Relaxed structures: Al6P5As

In Al6P5As, one As atom in 6 was replaced by N, S or Te. All runs used one cell of 72 atoms, in which the atoms and the lattice relaxed.

Al6P5As (C222), relaxed in r2SCAN+D3(BJ)-ATM (our DFT code):
{"group": "C222", "cell": {"a": 5.495, "b": 16.483, "c": 5.488}, "sites": [["Al", "4k", 0.25, 0.25, 0.7477], ["Al", "8l", 0.2455, 0.4148, 0.2448], ["As", "2d", 0, 0, 0.5], ["P", "2b", 0, 0.5, 0], ["P", "4g", 0, 0.168, 0], ["P", "4h", 0, 0.3328, 0.5]]}

Al6P5As (C222), relaxed in HSE06 (our DFT code):
{"group": "C222", "cell": {"a": 5.509, "b": 16.524, "c": 5.51}, "sites": [["Al", "4k", 0.25, 0.25, 0.7476], ["Al", "8l", 0.2454, 0.4148, 0.2446], ["As", "2d", 0, 0, 0.5], ["P", "2b", 0, 0.5, 0], ["P", "4g", 0, 0.1681, 0], ["P", "4h", 0, 0.3328, 0.5]]}

Al6P5As (C222), relaxed in LDA (CP2K):
{"group": "C222", "cell": {"a": 5.466, "b": 16.394, "c": 5.456}, "sites": [["Al", "4k", 0.25, 0.25, 0.7474], ["Al", "8l", 0.2454, 0.4148, 0.2446], ["As", "2d", 0, 0, 0.5], ["P", "2b", 0, 0.5, 0], ["P", "4g", 0, 0.1681, 0], ["P", "4h", 0, 0.3328, 0.5]]}

N substituting for As in Al6P5As (C222), 1 in 6, relaxed in r2SCAN (our DFT code):
{"group": "C222", "cell": {"a": 16.428, "b": 16.434, "c": 10.925}, "sites": [["Al", "4k", 0.25, 0.25, 0.3785], ["Al", "4k", 0.25, 0.25, 0.8768], ["Al", "8l", 0.0709, 0.0711, 0.8949], ["Al", "8l", 0.0812, 0.4155, 0.8712], ["Al", "8l", 0.083, 0.2465, 0.6292], ["Al", "8l", 0.0831, 0.4136, 0.3762], ["Al", "8l", 0.0839, 0.2494, 0.1234], ["Al", "8l", 0.0846, 0.085, 0.3705], ["Al", "8l", 0.2449, 0.0848, 0.6333], ["Al", "8l", 0.248, 0.0859, 0.1273], ["As", "2d", 0, 0, 0.5], ["As", "4e", 0.1663, 0.5, 0], ["As", "4f", 0.1712, 0.5, 0.5], ["N", "2a", 0, 0, 0], ["P", "4g", 0, 0.3331, 0], ["P", "4h", 0, 0.3287, 0.5], ["P", "4j", 0, 0.5, 0.2552], ["P", "8l", 0.0003, 0.1627, 0.7592], ["P", "8l", 0.1614, 0.0002, 0.7593], ["P", "8l", 0.1632, 0.1637, 0.9986], ["P", "8l", 0.1658, 0.1663, 0.5009], ["P", "8l", 0.1668, 0.3319, 0.7506], ["P", "8l", 0.167, 0.3316, 0.2507]]}

N substituting for As in Al6P5As (C222), 1 in 6, relaxed in PBEsol (our DFT code):
{"group": "C222", "cell": {"a": 16.408, "b": 16.415, "c": 10.902}, "sites": [["Al", "4k", 0.25, 0.25, 0.3788], ["Al", "4k", 0.25, 0.25, 0.8769], ["Al", "8l", 0.0707, 0.0709, 0.8954], ["Al", "8l", 0.081, 0.4155, 0.8708], ["Al", "8l", 0.0829, 0.2463, 0.6295], ["Al", "8l", 0.0832, 0.4134, 0.3767], ["Al", "8l", 0.084, 0.2494, 0.1232], ["Al", "8l", 0.0847, 0.0851, 0.3702], ["Al", "8l", 0.2446, 0.0848, 0.634], ["Al", "8l", 0.2479, 0.0861, 0.1273], ["As", "2d", 0, 0, 0.5], ["As", "4e", 0.1663, 0.5, 0], ["As", "4f", 0.1717, 0.5, 0.5], ["N", "2a", 0, 0, 0], ["P", "4g", 0, 0.3333, 0], ["P", "4h", 0, 0.3282, 0.5], ["P", "4j", 0, 0.5, 0.2561], ["P", "8l", 0.0004, 0.1626, 0.7598], ["P", "8l", 0.1611, 0.0003, 0.7599], ["P", "8l", 0.1632, 0.1636, 0.998], ["P", "8l", 0.1658, 0.1662, 0.501], ["P", "8l", 0.1667, 0.3318, 0.7505], ["P", "8l", 0.167, 0.3315, 0.2508]]}

N substituting for As in Al6P5As (C222), 1 in 6, relaxed in r2SCAN+D3(BJ)-ATM (our DFT code):
{"group": "C222", "cell": {"a": 16.374, "b": 16.379, "c": 10.887}, "sites": [["Al", "4k", 0.25, 0.25, 0.3786], ["Al", "4k", 0.25, 0.25, 0.8768], ["Al", "8l", 0.0709, 0.0711, 0.8951], ["Al", "8l", 0.0811, 0.4155, 0.8711], ["Al", "8l", 0.0829, 0.2465, 0.6293], ["Al", "8l", 0.0832, 0.4136, 0.3763], ["Al", "8l", 0.084, 0.2494, 0.1234], ["Al", "8l", 0.0846, 0.085, 0.3704], ["Al", "8l", 0.2448, 0.0848, 0.6334], ["Al", "8l", 0.248, 0.0859, 0.1273], ["As", "2d", 0, 0, 0.5], ["As", "4e", 0.1663, 0.5, 0], ["As", "4f", 0.1713, 0.5, 0.5], ["N", "2a", 0, 0, 0], ["P", "4g", 0, 0.3332, 0], ["P", "4h", 0, 0.3286, 0.5], ["P", "4j", 0, 0.5, 0.2554], ["P", "8l", 0.0003, 0.1627, 0.7593], ["P", "8l", 0.1613, 0.0002, 0.7595], ["P", "8l", 0.1632, 0.1637, 0.9984], ["P", "8l", 0.1658, 0.1663, 0.5009], ["P", "8l", 0.1668, 0.3319, 0.7506], ["P", "8l", 0.167, 0.3316, 0.2507]]}

N substituting for As in Al6P5As (C222), 1 in 6, relaxed in HSE06 (our DFT code):
{"group": "C222", "cell": {"a": 16.412, "b": 16.418, "c": 10.928}, "sites": [["Al", "4k", 0.25, 0.25, 0.3786], ["Al", "4k", 0.25, 0.25, 0.8769], ["Al", "8l", 0.0707, 0.071, 0.8952], ["Al", "8l", 0.0811, 0.4154, 0.8711], ["Al", "8l", 0.0829, 0.2465, 0.6293], ["Al", "8l", 0.0831, 0.4135, 0.3762], ["Al", "8l", 0.084, 0.2494, 0.1234], ["Al", "8l", 0.0847, 0.0851, 0.3703], ["Al", "8l", 0.2447, 0.0848, 0.6336], ["Al", "8l", 0.2479, 0.086, 0.1274], ["As", "2d", 0, 0, 0.5], ["As", "4e", 0.1664, 0.5, 0], ["As", "4f", 0.1713, 0.5, 0.5], ["N", "2a", 0, 0, 0], ["P", "4g", 0, 0.3331, 0], ["P", "4h", 0, 0.3285, 0.5], ["P", "4j", 0, 0.5, 0.2553], ["P", "8l", 0.0003, 0.1627, 0.7593], ["P", "8l", 0.1612, 0.0002, 0.7595], ["P", "8l", 0.1632, 0.1636, 0.9985], ["P", "8l", 0.1658, 0.1663, 0.501], ["P", "8l", 0.1668, 0.3319, 0.7506], ["P", "8l", 0.167, 0.3315, 0.2507]]}

N substituting for As in Al6P5As (C222), 1 in 6, relaxed in LDA (CP2K):
{"group": "C222", "cell": {"a": 16.285, "b": 16.291, "c": 10.821}, "sites": [["Al", "4k", 0.25, 0.25, 0.3787], ["Al", "4k", 0.25, 0.25, 0.8767], ["Al", "8l", 0.0708, 0.071, 0.8952], ["Al", "8l", 0.081, 0.4155, 0.8709], ["Al", "8l", 0.083, 0.2463, 0.6294], ["Al", "8l", 0.0832, 0.4135, 0.3766], ["Al", "8l", 0.084, 0.2494, 0.1233], ["Al", "8l", 0.0847, 0.085, 0.3703], ["Al", "8l", 0.2447, 0.0848, 0.6337], ["Al", "8l", 0.248, 0.086, 0.1273], ["As", "2d", 0, 0, 0.5], ["As", "4e", 0.1663, 0.5, 0], ["As", "4f", 0.1716, 0.5, 0.5], ["N", "2a", 0, 0, 0], ["P", "4g", 0, 0.3332, 0], ["P", "4h", 0, 0.3283, 0.5], ["P", "4j", 0, 0.5, 0.2559], ["P", "8l", 0.0003, 0.1627, 0.7595], ["P", "8l", 0.1612, 0.0002, 0.7597], ["P", "8l", 0.1632, 0.1636, 0.9983], ["P", "8l", 0.1658, 0.1662, 0.5009], ["P", "8l", 0.1667, 0.3319, 0.7505], ["P", "8l", 0.1669, 0.3315, 0.2508]]}

S substituting for As in Al6P5As (C222), 1 in 6, relaxed in r2SCAN (our DFT code):
{"group": "C222", "cell": {"a": 16.516, "b": 16.52, "c": 10.978}, "sites": [["Al", "4k", 0.25, 0.25, 0.3766], ["Al", "4k", 0.25, 0.25, 0.8754], ["Al", "8l", 0.0814, 0.4151, 0.8717], ["Al", "8l", 0.0821, 0.4145, 0.3736], ["Al", "8l", 0.0834, 0.2508, 0.1235], ["Al", "8l", 0.0835, 0.2493, 0.625], ["Al", "8l", 0.0848, 0.0852, 0.3727], ["Al", "8l", 0.0854, 0.0858, 0.8728], ["Al", "8l", 0.2477, 0.0853, 0.6289], ["Al", "8l", 0.2492, 0.0853, 0.1273], ["As", "2d", 0, 0, 0.5], ["As", "4e", 0.1662, 0.5, 0], ["As", "4f", 0.168, 0.5, 0.5], ["P", "4g", 0, 0.3333, 0], ["P", "4h", 0, 0.3316, 0.5], ["P", "4j", 0, 0.5, 0.2517], ["P", "8l", 0.0006, 0.1668, 0.2477], ["P", "8l", 0.1654, 0.0006, 0.2476], ["P", "8l", 0.1662, 0.1667, 0.0009], ["P", "8l", 0.1665, 0.167, 0.5003], ["P", "8l", 0.1666, 0.3321, 0.7503], ["P", "8l", 0.1667, 0.3319, 0.2504], ["S", "2a", 0, 0, 0]]}

S substituting for As in Al6P5As (C222), 1 in 6, relaxed in PBEsol (our DFT code):
{"group": "C222", "cell": {"a": 16.496, "b": 16.5, "c": 10.958}, "sites": [["Al", "4k", 0.25, 0.25, 0.3769], ["Al", "4k", 0.25, 0.25, 0.8755], ["Al", "8l", 0.0813, 0.4151, 0.8714], ["Al", "8l", 0.0821, 0.4144, 0.3737], ["Al", "8l", 0.0834, 0.2509, 0.1234], ["Al", "8l", 0.0835, 0.2492, 0.6251], ["Al", "8l", 0.0849, 0.0853, 0.3726], ["Al", "8l", 0.0852, 0.0857, 0.8732], ["Al", "8l", 0.2475, 0.0854, 0.6294], ["Al", "8l", 0.2493, 0.0854, 0.1275], ["As", "2d", 0, 0, 0.5], ["As", "4e", 0.1661, 0.5, 0], ["As", "4f", 0.1683, 0.5, 0.5], ["P", "4g", 0, 0.3334, 0], ["P", "4h", 0, 0.3314, 0.5], ["P", "4j", 0, 0.5, 0.2522], ["P", "8l", 0.0007, 0.1669, 0.2475], ["P", "8l", 0.1654, 0.0007, 0.2474], ["P", "8l", 0.1663, 0.1667, 0.001], ["P", "8l", 0.1665, 0.167, 0.5004], ["P", "8l", 0.1666, 0.332, 0.7503], ["P", "8l", 0.1667, 0.3318, 0.2506], ["S", "2a", 0, 0, 0]]}

S substituting for As in Al6P5As (C222), 1 in 6, relaxed in r2SCAN+D3(BJ)-ATM (our DFT code):
{"group": "C222", "cell": {"a": 16.461, "b": 16.465, "c": 10.941}, "sites": [["Al", "4k", 0.25, 0.25, 0.3767], ["Al", "4k", 0.25, 0.25, 0.8754], ["Al", "8l", 0.0814, 0.4151, 0.8717], ["Al", "8l", 0.0821, 0.4145, 0.3736], ["Al", "8l", 0.0834, 0.2509, 0.1235], ["Al", "8l", 0.0835, 0.2493, 0.6251], ["Al", "8l", 0.0849, 0.0852, 0.3727], ["Al", "8l", 0.0853, 0.0857, 0.873], ["Al", "8l", 0.2476, 0.0853, 0.629], ["Al", "8l", 0.2493, 0.0853, 0.1273], ["As", "2d", 0, 0, 0.5], ["As", "4e", 0.1662, 0.5, 0], ["As", "4f", 0.1681, 0.5, 0.5], ["P", "4g", 0, 0.3333, 0], ["P", "4h", 0, 0.3316, 0.5], ["P", "4j", 0, 0.5, 0.2518], ["P", "8l", 0.0006, 0.1668, 0.2476], ["P", "8l", 0.1654, 0.0006, 0.2475], ["P", "8l", 0.1662, 0.1667, 0.0009], ["P", "8l", 0.1665, 0.167, 0.5003], ["P", "8l", 0.1666, 0.332, 0.7503], ["P", "8l", 0.1667, 0.3319, 0.2505], ["S", "2a", 0, 0, 0]]}

S substituting for As in Al6P5As (C222), 1 in 6, relaxed in HSE06 (our DFT code):
{"group": "C222", "cell": {"a": 16.496, "b": 16.501, "c": 10.991}, "sites": [["Al", "4k", 0.25, 0.25, 0.3765], ["Al", "4k", 0.25, 0.25, 0.875], ["Al", "8l", 0.0813, 0.4151, 0.8714], ["Al", "8l", 0.082, 0.4145, 0.3734], ["Al", "8l", 0.0834, 0.2508, 0.1239], ["Al", "8l", 0.0835, 0.2493, 0.6253], ["Al", "8l", 0.085, 0.0854, 0.3725], ["Al", "8l", 0.0854, 0.0858, 0.8722], ["Al", "8l", 0.2475, 0.0855, 0.6293], ["Al", "8l", 0.2491, 0.0854, 0.1278], ["As", "2d", 0, 0, 0.5], ["As", "4e", 0.1662, 0.5, 0], ["As", "4f", 0.1681, 0.5, 0.5], ["P", "4g", 0, 0.3332, 0], ["P", "4h", 0, 0.3315, 0.5], ["P", "4j", 0, 0.5, 0.2518], ["P", "8l", 0.0006, 0.1669, 0.2478], ["P", "8l", 0.1655, 0.0006, 0.2477], ["P", "8l", 0.1662, 0.1667, 0.0009], ["P", "8l", 0.1665, 0.1671, 0.5004], ["P", "8l", 0.1666, 0.3321, 0.7503], ["P", "8l", 0.1667, 0.3319, 0.2506], ["S", "2a", 0, 0, 0]]}

S substituting for As in Al6P5As (C222), 1 in 6, relaxed in LDA (CP2K):
{"group": "C222", "cell": {"a": 16.371, "b": 16.375, "c": 10.874}, "sites": [["Al", "4k", 0.25, 0.25, 0.3768], ["Al", "4k", 0.25, 0.25, 0.8754], ["Al", "8l", 0.0814, 0.4151, 0.8715], ["Al", "8l", 0.0821, 0.4145, 0.3737], ["Al", "8l", 0.0834, 0.2509, 0.1234], ["Al", "8l", 0.0835, 0.2492, 0.6251], ["Al", "8l", 0.0849, 0.0852, 0.3727], ["Al", "8l", 0.0852, 0.0857, 0.8731], ["Al", "8l", 0.2475, 0.0854, 0.6292], ["Al", "8l", 0.2493, 0.0854, 0.1274], ["As", "2d", 0, 0, 0.5], ["As", "4e", 0.1661, 0.5, 0], ["As", "4f", 0.1683, 0.5, 0.5], ["P", "4g", 0, 0.3334, 0], ["P", "4h", 0, 0.3315, 0.5], ["P", "4j", 0, 0.5, 0.2521], ["P", "8l", 0.0007, 0.1669, 0.2476], ["P", "8l", 0.1654, 0.0007, 0.2474], ["P", "8l", 0.1663, 0.1668, 0.0011], ["P", "8l", 0.1665, 0.167, 0.5003], ["P", "8l", 0.1666, 0.332, 0.7503], ["P", "8l", 0.1667, 0.3318, 0.2505], ["S", "2a", 0, 0, 0]]}

Te substituting for As in Al6P5As (C222), 1 in 6, relaxed in r2SCAN (our DFT code):
{"group": "C222", "cell": {"a": 16.574, "b": 16.574, "c": 11.019}, "sites": [["Al", "4k", 0.25, 0.25, 0.1246], ["Al", "4k", 0.25, 0.25, 0.6246], ["Al", "8l", 0.0849, 0.4186, 0.1284], ["Al", "8l", 0.0849, 0.2494, 0.3726], ["Al", "8l", 0.0852, 0.4183, 0.6276], ["Al", "8l", 0.0853, 0.085, 0.1263], ["Al", "8l", 0.0855, 0.2495, 0.874], ["Al", "8l", 0.0928, 0.0923, 0.6393], ["Al", "8l", 0.2489, 0.4164, 0.8777], ["Al", "8l", 0.249, 0.4169, 0.3764], ["As", "2a", 0, 0, 0], ["As", "4g", 0, 0.3343, 0], ["As", "4h", 0, 0.3336, 0.5], ["P", "4e", 0.1662, 0.5, 0], ["P", "4f", 0.1669, 0.5, 0.5], ["P", "4j", 0, 0.5, 0.2508], ["P", "8l", 0.0006, 0.168, 0.2478], ["P", "8l", 0.1674, 0.1669, 0.0001], ["P", "8l", 0.1679, 0.3334, 0.2501], ["P", "8l", 0.1679, 0.3334, 0.7499], ["P", "8l", 0.1681, 0.1675, 0.4987], ["P", "8l", 0.1694, 0.0006, 0.2478], ["Te", "2d", 0, 0, 0.5]]}

Te substituting for As in Al6P5As (C222), 1 in 6, relaxed in PBEsol (our DFT code):
{"group": "C222", "cell": {"a": 16.552, "b": 16.553, "c": 10.997}, "sites": [["Al", "4k", 0.25, 0.25, 0.1243], ["Al", "4k", 0.25, 0.25, 0.6244], ["Al", "8l", 0.085, 0.4186, 0.1285], ["Al", "8l", 0.085, 0.2494, 0.3725], ["Al", "8l", 0.0853, 0.4183, 0.6279], ["Al", "8l", 0.0854, 0.0851, 0.1264], ["Al", "8l", 0.0856, 0.2495, 0.8738], ["Al", "8l", 0.0928, 0.0924, 0.6395], ["Al", "8l", 0.2489, 0.4164, 0.8778], ["Al", "8l", 0.2489, 0.4169, 0.3765], ["As", "2a", 0, 0, 0], ["As", "4g", 0, 0.3343, 0], ["As", "4h", 0, 0.3337, 0.5], ["P", "4e", 0.1662, 0.5, 0], ["P", "4f", 0.1668, 0.5, 0.5], ["P", "4j", 0, 0.5, 0.2508], ["P", "8l", 0.0007, 0.1681, 0.2478], ["P", "8l", 0.1674, 0.1669, 0], ["P", "8l", 0.168, 0.3334, 0.25], ["P", "8l", 0.168, 0.3334, 0.7498], ["P", "8l", 0.1681, 0.1675, 0.4984], ["P", "8l", 0.1696, 0.0008, 0.2478], ["Te", "2d", 0, 0, 0.5]]}

Te substituting for As in Al6P5As (C222), 1 in 6, relaxed in r2SCAN+D3(BJ)-ATM (our DFT code):
{"group": "C222", "cell": {"a": 16.519, "b": 16.519, "c": 10.981}, "sites": [["Al", "4k", 0.25, 0.25, 0.1245], ["Al", "4k", 0.25, 0.25, 0.6245], ["Al", "8l", 0.0849, 0.4186, 0.1284], ["Al", "8l", 0.0849, 0.2494, 0.3726], ["Al", "8l", 0.0852, 0.4183, 0.6276], ["Al", "8l", 0.0853, 0.085, 0.1263], ["Al", "8l", 0.0855, 0.2496, 0.874], ["Al", "8l", 0.0928, 0.0923, 0.6392], ["Al", "8l", 0.2489, 0.4164, 0.8777], ["Al", "8l", 0.249, 0.4169, 0.3764], ["As", "2a", 0, 0, 0], ["As", "4g", 0, 0.3343, 0], ["As", "4h", 0, 0.3337, 0.5], ["P", "4e", 0.1662, 0.5, 0], ["P", "4f", 0.1669, 0.5, 0.5], ["P", "4j", 0, 0.5, 0.2509], ["P", "8l", 0.0006, 0.1681, 0.2478], ["P", "8l", 0.1674, 0.1669, 0.0001], ["P", "8l", 0.1679, 0.3334, 0.2501], ["P", "8l", 0.1679, 0.3334, 0.7498], ["P", "8l", 0.1681, 0.1675, 0.4986], ["P", "8l", 0.1694, 0.0007, 0.2478], ["Te", "2d", 0, 0, 0.5]]}

Te substituting for As in Al6P5As (C222), 1 in 6, relaxed in HSE06 (our DFT code):
{"group": "C222", "cell": {"a": 16.552, "b": 16.553, "c": 11.033}, "sites": [["Al", "4k", 0.25, 0.25, 0.1248], ["Al", "4k", 0.25, 0.25, 0.6251], ["Al", "8l", 0.0849, 0.4187, 0.1286], ["Al", "8l", 0.085, 0.2493, 0.3721], ["Al", "8l", 0.0852, 0.4184, 0.6281], ["Al", "8l", 0.0854, 0.0851, 0.1267], ["Al", "8l", 0.0856, 0.2494, 0.8735], ["Al", "8l", 0.0929, 0.0925, 0.6396], ["Al", "8l", 0.2489, 0.4164, 0.8773], ["Al", "8l", 0.249, 0.4169, 0.3759], ["As", "2a", 0, 0, 0], ["As", "4g", 0, 0.3342, 0], ["As", "4h", 0, 0.3336, 0.5], ["P", "4e", 0.1664, 0.5, 0], ["P", "4f", 0.1669, 0.5, 0.5], ["P", "4j", 0, 0.5, 0.2507], ["P", "8l", 0.0007, 0.168, 0.2478], ["P", "8l", 0.1675, 0.1669, 0.0001], ["P", "8l", 0.1679, 0.3335, 0.2499], ["P", "8l", 0.1679, 0.3335, 0.7499], ["P", "8l", 0.1682, 0.1675, 0.4987], ["P", "8l", 0.1694, 0.0007, 0.2478], ["Te", "2d", 0, 0, 0.5]]}

Te substituting for As in Al6P5As (C222), 1 in 6, relaxed in LDA (CP2K):
{"group": "C222", "cell": {"a": 16.428, "b": 16.429, "c": 10.914}, "sites": [["Al", "4k", 0.25, 0.25, 0.1244], ["Al", "4k", 0.25, 0.25, 0.6244], ["Al", "8l", 0.0849, 0.4186, 0.1284], ["Al", "8l", 0.085, 0.2495, 0.3726], ["Al", "8l", 0.0852, 0.4183, 0.6278], ["Al", "8l", 0.0854, 0.085, 0.1263], ["Al", "8l", 0.0855, 0.2495, 0.8738], ["Al", "8l", 0.0927, 0.0923, 0.6393], ["Al", "8l", 0.2489, 0.4164, 0.8778], ["Al", "8l", 0.2489, 0.4169, 0.3765], ["As", "2a", 0, 0, 0], ["As", "4g", 0, 0.3343, 0], ["As", "4h", 0, 0.3338, 0.5], ["P", "4e", 0.1662, 0.5, 0], ["P", "4f", 0.1668, 0.5, 0.5], ["P", "4j", 0, 0.5, 0.2508], ["P", "8l", 0.0007, 0.1681, 0.2478], ["P", "8l", 0.1674, 0.1669, 0], ["P", "8l", 0.168, 0.3334, 0.25], ["P", "8l", 0.168, 0.3334, 0.7499], ["P", "8l", 0.1681, 0.1676, 0.4985], ["P", "8l", 0.1695, 0.0008, 0.2478], ["Te", "2d", 0, 0, 0.5]]}
